Relaxed structures: MgHf2Pd9

In MgHf2Pd9, one Pd atom in 18 (site 2 of 4) was replaced by Li or Zn. All runs used one cell of 24 atoms, in which the atoms and the lattice relaxed.

MgHf2Pd9 (P4/mmm), relaxed in HSE06:
{"group": "P4/mmm", "cell": {"a": 3.982, "c": 11.874}, "sites": [["Hf", "2g", 0, 0, 0.3273], ["Mg", "1a", 0, 0, 0], ["Pd", "1c", 0.5, 0.5, 0], ["Pd", "2e", 0, 0.5, 0.5], ["Pd", "2h", 0.5, 0.5, 0.3354], ["Pd", "4i", 0, 0.5, 0.1691]]}

MgHf2Pd9 (P4/mmm), relaxed in HISS:
{"group": "P4/mmm", "cell": {"a": 3.978, "c": 11.867}, "sites": [["Hf", "2g", 0, 0, 0.3273], ["Mg", "1a", 0, 0, 0], ["Pd", "1c", 0.5, 0.5, 0], ["Pd", "2e", 0, 0.5, 0.5], ["Pd", "2h", 0.5, 0.5, 0.3357], ["Pd", "4i", 0, 0.5, 0.1696]]}

Li substituting for Pd (site 2 of 4) in MgHf2Pd9 (P4/mmm), 1 in 18, relaxed in r2SCAN:
{"group": "Fmmm", "cell": {"a": 7.815, "b": 7.993, "c": 23.978}, "sites": [["Hf", "16m", 0, 0.2409, 0.0884], ["Li", "4b", 0, 0, 0.5], ["Mg", "8c", 0, 0.25, 0.25], ["Pd", "4a", 0, 0, 0], ["Pd", "8d", 0.25, 0, 0.25], ["Pd", "8e", 0.25, 0.25, 0], ["Pd", "8i", 0, 0, 0.1662], ["Pd", "8i", 0, 0, 0.3346], ["Pd", "16j", 0.25, 0.25, 0.1658], ["Pd", "16n", 0.2403, 0, 0.4188]]}

Li substituting for Pd (site 2 of 4) in MgHf2Pd9 (P4/mmm), 1 in 18, relaxed in PBEsol:
{"group": "Fmmm", "cell": {"a": 7.773, "b": 7.931, "c": 23.834}, "sites": [["Hf", "16m", 0, 0.2417, 0.088], ["Li", "4b", 0, 0, 0.5], ["Mg", "8c", 0, 0.25, 0.25], ["Pd", "4a", 0, 0, 0], ["Pd", "8d", 0.25, 0, 0.25], ["Pd", "8e", 0.25, 0.25, 0], ["Pd", "8i", 0, 0, 0.1662], ["Pd", "8i", 0, 0, 0.3347], ["Pd", "16j", 0.25, 0.25, 0.1659], ["Pd", "16n", 0.2416, 0, 0.4186]]}

Li substituting for Pd (site 2 of 4) in MgHf2Pd9 (P4/mmm), 1 in 18, relaxed in HSE06:
{"group": "Fmmm", "cell": {"a": 7.822, "b": 8.005, "c": 24.011}, "sites": [["Hf", "16m", 0, 0.2403, 0.0888], ["Li", "4b", 0, 0, 0.5], ["Mg", "8c", 0, 0.25, 0.25], ["Pd", "4a", 0, 0, 0], ["Pd", "8d", 0.25, 0, 0.25], ["Pd", "8e", 0.25, 0.25, 0], ["Pd", "8i", 0, 0, 0.1658], ["Pd", "8i", 0, 0, 0.335], ["Pd", "16j", 0.25, 0.25, 0.1654], ["Pd", "16n", 0.2399, 0, 0.4192]]}

Li substituting for Pd (site 2 of 4) in MgHf2Pd9 (P4/mmm), 1 in 18, relaxed in HISS:
{"group": "Fmmm", "cell": {"a": 7.807, "b": 8.001, "c": 24.018}, "sites": [["Hf", "16m", 0, 0.2398, 0.089], ["Li", "4b", 0, 0, 0.5], ["Mg", "8c", 0, 0.25, 0.25], ["Pd", "4a", 0, 0, 0], ["Pd", "8d", 0.25, 0, 0.25], ["Pd", "8e", 0.25, 0.25, 0], ["Pd", "8i", 0, 0, 0.1656], ["Pd", "8i", 0, 0, 0.3351], ["Pd", "16j", 0.25, 0.25, 0.1652], ["Pd", "16n", 0.2393, 0, 0.4193]]}

Zn substituting for Pd (site 2 of 4) in MgHf2Pd9 (P4/mmm), 1 in 18, relaxed in r2SCAN:
{"group": "Fmmm", "cell": {"a": 7.788, "b": 8.028, "c": 23.987}, "sites": [["Hf", "16m", 0, 0.2412, 0.089], ["Mg", "8c", 0, 0.25, 0.25], ["Pd", "4a", 0, 0, 0], ["Pd", "8d", 0.25, 0, 0.25], ["Pd", "8e", 0.25, 0.25, 0], ["Pd", "8i", 0, 0, 0.1658], ["Pd", "8i", 0, 0, 0.3342], ["Pd", "16j", 0.25, 0.25, 0.166], ["Pd", "16n", 0.2396, 0, 0.4189], ["Zn", "4b", 0, 0, 0.5]]}

Zn substituting for Pd (site 2 of 4) in MgHf2Pd9 (P4/mmm), 1 in 18, relaxed in PBEsol:
{"group": "Fmmm", "cell": {"a": 7.752, "b": 7.971, "c": 23.817}, "sites": [["Hf", "16m", 0, 0.2417, 0.0887], ["Mg", "8c", 0, 0.25, 0.25], ["Pd", "4a", 0, 0, 0], ["Pd", "8d", 0.25, 0, 0.25], ["Pd", "8e", 0.25, 0.25, 0], ["Pd", "8i", 0, 0, 0.1658], ["Pd", "8i", 0, 0, 0.3343], ["Pd", "16j", 0.25, 0.25, 0.166], ["Pd", "16n", 0.2406, 0, 0.4187], ["Zn", "4b", 0, 0, 0.5]]}

Zn substituting for Pd (site 2 of 4) in MgHf2Pd9 (P4/mmm), 1 in 18, relaxed in HSE06:
{"group": "Fmmm", "cell": {"a": 7.785, "b": 8.039, "c": 24.068}, "sites": [["Hf", "16m", 0, 0.2403, 0.0897], ["Mg", "8c", 0, 0.25, 0.25], ["Pd", "4a", 0, 0, 0], ["Pd", "8d", 0.25, 0, 0.25], ["Pd", "8e", 0.25, 0.25, 0], ["Pd", "8i", 0, 0, 0.1656], ["Pd", "8i", 0, 0, 0.3346], ["Pd", "16j", 0.25, 0.25, 0.1658], ["Pd", "16n", 0.2393, 0, 0.4191], ["Zn", "4b", 0, 0, 0.5]]}

Zn substituting for Pd (site 2 of 4) in MgHf2Pd9 (P4/mmm), 1 in 18, relaxed in HISS:
{"group": "Fmmm", "cell": {"a": 7.767, "b": 8.034, "c": 24.075}, "sites": [["Hf", "16m", 0, 0.2401, 0.0898], ["Mg", "8c", 0, 0.25, 0.25], ["Pd", "4a", 0, 0, 0], ["Pd", "8d", 0.25, 0, 0.25], ["Pd", "8e", 0.25, 0.25, 0], ["Pd", "8i", 0, 0, 0.1653], ["Pd", "8i", 0, 0, 0.3347], ["Pd", "16j", 0.25, 0.25, 0.1655], ["Pd", "16n", 0.2386, 0, 0.4194], ["Zn", "4b", 0, 0, 0.5]]}
